Relaxed structures: Si5C3

Biaxial strain was applied to Si5C3 in the (001) plane. Positive strain is tensile. The atoms and the rest of the lattice relaxed, so that the only stress is the imposed one.

Si5C3 (P-43m), -3% biaxial strain in the (001) plane, relaxed in PBE (GPAW):
{"group": "P-42m", "cell": {"a": 4.531, "c": 4.771}, "sites": [["C", "1b", 0.5, 0.5, 0.5], ["C", "2e", 0, 0.5, 0], ["Si", "1c", 0, 0, 0.5], ["Si", "4n", 0.2715, 0.2715, 0.2282]]}

Si5C3 (P-43m), -1.5% biaxial strain in the (001) plane, relaxed in PBE (GPAW):
{"group": "P-42m", "cell": {"a": 4.601, "c": 4.722}, "sites": [["C", "1b", 0.5, 0.5, 0.5], ["C", "2e", 0, 0.5, 0], ["Si", "1c", 0, 0, 0.5], ["Si", "4n", 0.2712, 0.2712, 0.2286]]}

Si5C3 (P-43m), +1.5% biaxial strain in the (001) plane, relaxed in PBE (GPAW):
{"group": "P-42m", "cell": {"a": 4.741, "c": 4.621}, "sites": [["C", "1b", 0.5, 0.5, 0.5], ["C", "2e", 0, 0.5, 0], ["Si", "1c", 0, 0, 0.5], ["Si", "4n", 0.2707, 0.2707, 0.2294]]}

Si5C3 (P-43m), +3% biaxial strain in the (001) plane, relaxed in PBE (GPAW):
{"group": "P-42m", "cell": {"a": 4.811, "c": 4.57}, "sites": [["C", "1b", 0.5, 0.5, 0.5], ["C", "2e", 0, 0.5, 0], ["Si", "1c", 0, 0, 0.5], ["Si", "4n", 0.2704, 0.2704, 0.2298]]}

Si5C3 (P-43m), +3% biaxial strain in the (001) plane, other dimensions held, relaxed in PBE (GPAW):
{"group": "P-42m", "cell": {"a": 4.811, "c": 4.671}, "sites": [["C", "1b", 0.5, 0.5, 0.5], ["C", "2e", 0, 0.5, 0], ["Si", "1c", 0, 0, 0.5], ["Si", "4n", 0.2695, 0.2695, 0.2306]]}
